Relaxed structures: Pt2NiCu9

Biaxial strain was applied to Pt2NiCu9 in the (110) plane. Positive strain is tensile. The atoms and the rest of the lattice relaxed, so that the only stress is the imposed one.

Pt2NiCu9 (P4/mmm), relaxed in LDA (VASP):
{"group": "P4/mmm", "cell": {"a": 3.61, "c": 10.679}, "sites": [["Cu", "1c", 0.5, 0.5, 0], ["Cu", "2e", 0, 0.5, 0.5], ["Cu", "2h", 0.5, 0.5, 0.3275], ["Cu", "4i", 0, 0.5, 0.1562], ["Ni", "1a", 0, 0, 0], ["Pt", "2g", 0, 0, 0.3282]]}

Pt2NiCu9 (P4/mmm), relaxed in r2SCAN (GPAW):
{"group": "P4/mmm", "cell": {"a": 3.665, "c": 10.855}, "sites": [["Cu", "1c", 0.5, 0.5, 0], ["Cu", "2e", 0, 0.5, 0.5], ["Cu", "2h", 0.5, 0.5, 0.3277], ["Cu", "4i", 0, 0.5, 0.1564], ["Ni", "1a", 0, 0, 0], ["Pt", "2g", 0, 0, 0.3282]]}

Pt2NiCu9 (P4/mmm), relaxed in PW91 (SIESTA):
{"group": "P4/mmm", "cell": {"a": 3.709, "c": 10.857}, "sites": [["Cu", "1c", 0.5, 0.5, 0], ["Cu", "2e", 0, 0.5, 0.5], ["Cu", "2h", 0.5, 0.5, 0.3277], ["Cu", "4i", 0, 0.5, 0.1563], ["Ni", "1a", 0, 0, 0], ["Pt", "2g", 0, 0, 0.3278]]}

Pt2NiCu9 (P4/mmm), -1% biaxial strain in the (110) plane, relaxed in LDA (VASP):
{"group": "Cmmm", "cell": {"a": 5.054, "b": 5.161, "c": 10.575}, "sites": [["Cu", "2b", 0, 0.5, 0], ["Cu", "4f", 0.25, 0.25, 0.5], ["Cu", "4l", 0, 0.5, 0.3274], ["Cu", "8m", 0.25, 0.25, 0.1559], ["Ni", "2a", 0, 0, 0], ["Pt", "4k", 0, 0, 0.3281]]}

Pt2NiCu9 (P4/mmm), -1% biaxial strain in the (110) plane, relaxed in PW91 (SIESTA):
{"group": "Cmmm", "cell": {"a": 5.194, "b": 5.292, "c": 10.754}, "sites": [["Cu", "2b", 0, 0.5, 0], ["Cu", "4f", 0.25, 0.25, 0.5], ["Cu", "4l", 0, 0.5, 0.3272], ["Cu", "8m", 0.25, 0.25, 0.1559], ["Ni", "2a", 0, 0, 0], ["Pt", "4k", 0, 0, 0.3278]]}

Pt2NiCu9 (P4/mmm), -2% biaxial strain in the (110) plane, relaxed in LDA (VASP):
{"group": "Cmmm", "cell": {"a": 5.002, "b": 5.22, "c": 10.469}, "sites": [["Cu", "2b", 0, 0.5, 0], ["Cu", "4f", 0.25, 0.25, 0.5], ["Cu", "4l", 0, 0.5, 0.3274], ["Cu", "8m", 0.25, 0.25, 0.1557], ["Ni", "2a", 0, 0, 0], ["Pt", "4k", 0, 0, 0.3279]]}

Pt2NiCu9 (P4/mmm), -2% biaxial strain in the (110) plane, relaxed in PW91 (SIESTA):
{"group": "Cmmm", "cell": {"a": 5.142, "b": 5.36, "c": 10.645}, "sites": [["Cu", "2b", 0, 0.5, 0], ["Cu", "4f", 0.25, 0.25, 0.5], ["Cu", "4l", 0, 0.5, 0.3272], ["Cu", "8m", 0.25, 0.25, 0.1557], ["Ni", "2a", 0, 0, 0], ["Pt", "4k", 0, 0, 0.3277]]}

Pt2NiCu9 (P4/mmm), -3% biaxial strain in the (110) plane, relaxed in LDA (VASP):
{"group": "Cmmm", "cell": {"a": 4.951, "b": 5.286, "c": 10.362}, "sites": [["Cu", "2b", 0, 0.5, 0], ["Cu", "4f", 0.25, 0.25, 0.5], ["Cu", "4l", 0, 0.5, 0.3272], ["Cu", "8m", 0.25, 0.25, 0.1554], ["Ni", "2a", 0, 0, 0], ["Pt", "4k", 0, 0, 0.3277]]}

Pt2NiCu9 (P4/mmm), -3% biaxial strain in the (110) plane, relaxed in r2SCAN (GPAW):
{"group": "Cmmm", "cell": {"a": 5.028, "b": 5.363, "c": 10.531}, "sites": [["Cu", "2b", 0, 0.5, 0], ["Cu", "4f", 0.25, 0.25, 0.5], ["Cu", "4l", 0, 0.5, 0.3274], ["Cu", "8m", 0.25, 0.25, 0.1557], ["Ni", "2a", 0, 0, 0], ["Pt", "4k", 0, 0, 0.3278]]}

Pt2NiCu9 (P4/mmm), -3% biaxial strain in the (110) plane, relaxed in PW91 (SIESTA):
{"group": "Cmmm", "cell": {"a": 5.089, "b": 5.434, "c": 10.536}, "sites": [["Cu", "2b", 0, 0.5, 0], ["Cu", "4f", 0.25, 0.25, 0.5], ["Cu", "4l", 0, 0.5, 0.3275], ["Cu", "8m", 0.25, 0.25, 0.1556], ["Ni", "2a", 0, 0, 0], ["Pt", "4k", 0, 0, 0.3275]]}

Pt2NiCu9 (P4/mmm), -3% biaxial strain in the (110) plane, other dimensions held, relaxed in LDA (VASP):
{"group": "Cmmm", "cell": {"a": 4.951, "b": 5.105, "c": 10.362}, "sites": [["Cu", "2b", 0, 0.5, 0], ["Cu", "4f", 0.25, 0.25, 0.5], ["Cu", "4l", 0, 0.5, 0.3272], ["Cu", "8m", 0.25, 0.25, 0.1554], ["Ni", "2a", 0, 0, 0], ["Pt", "4k", 0, 0, 0.3278]]}

Pt2NiCu9 (P4/mmm), -3% biaxial strain in the (110) plane, other dimensions held, relaxed in PW91 (SIESTA):
{"group": "Cmmm", "cell": {"a": 5.089, "b": 5.247, "c": 10.536}, "sites": [["Cu", "2b", 0, 0.5, 0], ["Cu", "4f", 0.25, 0.25, 0.5], ["Cu", "4l", 0, 0.5, 0.3271], ["Cu", "8m", 0.25, 0.25, 0.1556], ["Ni", "2a", 0, 0, 0], ["Pt", "4k", 0, 0, 0.3278]]}
